Relaxed structures: ZnPb4Se5

In ZnPb4Se5, every Zn atom was replaced by Cd or Sn. Each began in the structure of ZnPb4Se5, and the atoms and the lattice relaxed within its symmetry.

ZnPb4Se5 (I-4m2), unstable to distortion according to a learned potential, relaxed in PBEsol (VASP):
{"group": "I-4m2", "cell": {"a": 4.432, "c": 35.247}, "sites": [["Pb", "4e", 0, 0, 0.0882], ["Pb", "4e", 0, 0, 0.304], ["Se", "2c", 0, 0.5, 0.25], ["Se", "4f", 0, 0.5, 0.0339], ["Se", "4f", 0, 0.5, 0.6422], ["Zn", "2b", 0, 0, 0.5]]}

SnPb4Se5 (I-4m2), held on the lattice of ZnPb4Se5, relaxed in PBEsol (VASP):
{"group": "I-4m2", "cell": {"a": 4.432, "c": 35.25}, "sites": [["Pb", "4e", 0, 0, 0.0987], ["Pb", "4e", 0, 0, 0.3004], ["Se", "2c", 0, 0.5, 0.25], ["Se", "4f", 0, 0.5, 0.0473], ["Se", "4f", 0, 0.5, 0.649], ["Sn", "2b", 0, 0, 0.5]]}
